Relaxed structures: GaB2As3

One point defect at a time was put into GaB2As3: Li interstitial; H interstitial; Cu interstitial. The perfect cell has 24 atoms. Its lattice was held, and the atoms relaxed.

GaB2As3 (P3m1), relaxed in PBEsol (GPAW):
{"group": "P3m1", "cell": {"a": 3.572, "c": 8.964}, "sites": [["As", "1a", 0, 0, 0.3005], ["As", "1b", "1/3", "2/3", 0.9978], ["As", "1c", "2/3", "1/3", 0.6938], ["B", "1a", 0, 0, 0.0704], ["B", "1b", "1/3", "2/3", 0.7665], ["Ga", "1c", "2/3", "1/3", 0.4211]]}

A neutral Li interstitial in GaB2As3 (P3m1), 24-atom cell, relaxed in PBEsol (GPAW):
25
Lattice="3.5724 -6.1876 0 -7.1448 0 0 0 0 -8.9645" pbc="T T T"
B -3.572 -4.054 -8.403
B -5.371 -0.944 -8.393
B -1.773 -0.944 -8.393
B 0 -4.051 -8.315
As -3.572 -3.929 -6.352
As 0 -4.155 -6.283
As -5.415 -0.952 -6.333
As -1.73 -0.952 -6.333
Ga -1.875 -5.079 -5.252
Ga 1.875 -5.079 -5.252
Ga 0 -2.074 -5.251
Ga -3.572 -1.869 -5.243
As -1.837 -5.101 -2.819
As 1.837 -5.101 -2.819
As -3.572 -1.979 -2.799
As 0 -1.922 -2.822
B 0 -6.163 -2.151
B -5.313 -2.982 -2.152
B -1.832 -2.982 -2.152
B -3.572 -6.101 -2.123
Li 0 -4.039 -1.5
As -3.572 -6.114 -0.069
As 0 -6.137 -0.047
As -5.322 -2.993 -0.049
As -1.823 -2.993 -0.049

A neutral H interstitial in GaB2As3 (P3m1), 24-atom cell, relaxed in PBEsol (GPAW):
25
Lattice="3.5724 -6.1876 0 -7.1448 0 0 0 0 -8.9645" pbc="T T T"
B -3.528 -4.092 -8.41
B 0.062 -4.079 -8.381
B -1.722 -0.959 -8.416
B -5.28 -0.996 -8.325
As -3.536 -4.16 -6.383
As -1.674 -0.905 -6.391
As -0.012 -4.046 -6.347
As -5.112 -1.115 -6.256
Ga -1.742 -5.168 -5.203
Ga 1.775 -5.058 -5.209
Ga 0.064 -1.991 -5.196
Ga -3.148 -2.22 -5.093
H -1.721 -3.029 -4.501
As -1.741 -5.106 -2.764
As 1.835 -5.1 -2.754
As 0.056 -1.997 -2.758
As -3.56 -1.985 -2.711
B -3.502 -6.141 -2.119
B 0.031 -6.125 -2.108
B -5.323 -3.027 -2.105
B -1.748 -3.029 -2.131
As -3.499 -6.145 -0.063
As 0.052 -6.129 -0.056
As -5.31 -3.046 -0.054
As -1.728 -3.043 -0.067

A neutral Cu interstitial in GaB2As3 (P3m1), 24-atom cell, relaxed in PBEsol (GPAW):
25
Lattice="3.5724 -6.1876 0 -7.1448 0 0 0 0 -8.9645" pbc="T T T"
As 3.552 -6.185 -8.957
B -0.046 -4.137 -8.37
B -3.598 -4.098 -8.338
B -5.36 -1.045 -8.338
B -1.797 -1.024 -8.332
As -0.334 -4.307 -6.339
As -3.695 -4.005 -6.298
As -5.332 -1.174 -6.297
As -1.648 -0.938 -6.262
Ga 1.597 -4.974 -5.227
Ga 0.049 -2.3 -5.227
Ga -3.429 -1.962 -5.167
Ga -2.116 -5.33 -5.145
Cu -0.426 -0.233 -4.029
As -1.776 -5.136 -2.691
As 1.674 -5.106 -2.677
As -0.025 -2.165 -2.677
As -3.583 -2.054 -2.729
B -1.818 -3.097 -2.054
B 1.777 -3.085 -2.068
B -3.603 -0.005 -2.054
B -3.557 -6.164 -2.039
As -1.817 -3.086 -0.006
As 1.769 -3.089 -0.004
As -3.593 -0.009 -0.006
